Relaxed structures: Cs2ClBr

One point defect at a time was put into Cs2ClBr: Br vacancy; Cl-on-Br antisite; Cs vacancy. The perfect cell has 32 atoms. Its lattice was held, and the atoms relaxed.

Cs2ClBr (P4/mmm), relaxed in r2SCAN (VASP):
{"group": "P4/mmm", "cell": {"a": 5.992, "c": 4.24}, "sites": [["Br", "1d", 0.5, 0.5, 0.5], ["Cl", "1b", 0, 0, 0.5], ["Cs", "2f", 0, 0.5, 0]]}

A neutral Br vacancy in Cs2ClBr (P4/mmm), 32-atom cell, spin-polarized, relaxed in r2SCAN (VASP):
{"group": "I4/mmm", "cell": {"a": 11.984, "c": 16.961}, "sites": [["Br", "2a", 0, 0, 0], ["Br", "4c", 0, 0.5, 0], ["Br", "4d", 0, 0.5, 0.25], ["Br", "4e", 0, 0, 0.2504], ["Cl", "8f", 0.25, 0.25, 0.25], ["Cl", "8h", 0.25, 0.25, 0], ["Cs", "16n", 0, 0.2493, 0.3756], ["Cs", "16n", 0, 0.2501, 0.1252]]}

A neutral Br vacancy in Cs2ClBr (P4/mmm), 32-atom cell, spin-polarized, relaxed in PBEsol (VASP):
{"group": "I4/mmm", "cell": {"a": 11.78, "c": 16.671}, "sites": [["Br", "2b", 0, 0, 0.5], ["Br", "4c", 0, 0.5, 0], ["Br", "4d", 0, 0.5, 0.25], ["Br", "4e", 0, 0, 0.2492], ["Cl", "8f", 0.25, 0.25, 0.25], ["Cl", "8h", 0.249, 0.249, 0], ["Cs", "16n", 0, 0.2495, 0.1245], ["Cs", "16n", 0, 0.2502, 0.3747]]}

A neutral Cl-on-Br antisite in Cs2ClBr (P4/mmm), 32-atom cell, relaxed in r2SCAN (VASP):
{"group": "I4/mmm", "cell": {"a": 11.984, "c": 16.961}, "sites": [["Br", "2a", 0, 0, 0], ["Br", "4c", 0, 0.5, 0], ["Br", "4d", 0, 0.5, 0.25], ["Br", "4e", 0, 0, 0.2503], ["Cl", "2b", 0, 0, 0.5], ["Cl", "8f", 0.25, 0.25, 0.25], ["Cl", "8h", 0.2491, 0.2491, 0.5], ["Cs", "16n", 0, 0.2472, 0.3767], ["Cs", "16n", 0, 0.2506, 0.1255]]}

A neutral Cl-on-Br antisite in Cs2ClBr (P4/mmm), 32-atom cell, relaxed in PBEsol (VASP):
{"group": "I4/mmm", "cell": {"a": 11.78, "c": 16.671}, "sites": [["Br", "2b", 0, 0, 0.5], ["Br", "4c", 0, 0.5, 0], ["Br", "4d", 0, 0.5, 0.25], ["Br", "4e", 0, 0, 0.2498], ["Cl", "2a", 0, 0, 0], ["Cl", "8f", 0.25, 0.25, 0.25], ["Cl", "8h", 0.2492, 0.2492, 0], ["Cs", "16n", 0, 0.2472, 0.1233], ["Cs", "16n", 0, 0.2505, 0.3746]]}

A neutral Cs vacancy in Cs2ClBr (P4/mmm), 32-atom cell, spin-polarized, relaxed in r2SCAN (VASP):
{"group": "Immm", "cell": {"a": 11.984, "b": 11.984, "c": 16.961}, "sites": [["Br", "8l", 0, 0.2481, 0.3755], ["Br", "8l", 0, 0.2537, 0.1269], ["Cl", "8m", 0.2377, 0.5, 0.3693], ["Cl", "8m", 0.2499, 0, 0.375], ["Cs", "2b", 0, 0.5, 0.5], ["Cs", "2c", 0, 0, 0.5], ["Cs", "2d", 0, 0.5, 0], ["Cs", "4i", 0, 0, 0.2383], ["Cs", "4j", 0, 0.5, 0.249], ["Cs", "8k", 0.25, 0.25, 0.25], ["Cs", "8n", 0.2405, 0.2322, 0]]}

A neutral Cs vacancy in Cs2ClBr (P4/mmm), 32-atom cell, spin-polarized, relaxed in PBEsol (VASP):
{"group": "Immm", "cell": {"a": 11.78, "b": 11.78, "c": 16.671}, "sites": [["Br", "8l", 0, 0.2482, 0.3756], ["Br", "8l", 0, 0.2542, 0.1272], ["Cl", "8m", 0.2376, 0.5, 0.3693], ["Cl", "8m", 0.2498, 0, 0.3749], ["Cs", "2b", 0, 0.5, 0.5], ["Cs", "2c", 0, 0, 0.5], ["Cs", "2d", 0, 0.5, 0], ["Cs", "4i", 0, 0, 0.2381], ["Cs", "4j", 0, 0.5, 0.2492], ["Cs", "8k", 0.25, 0.25, 0.25], ["Cs", "8n", 0.2402, 0.2314, 0]]}
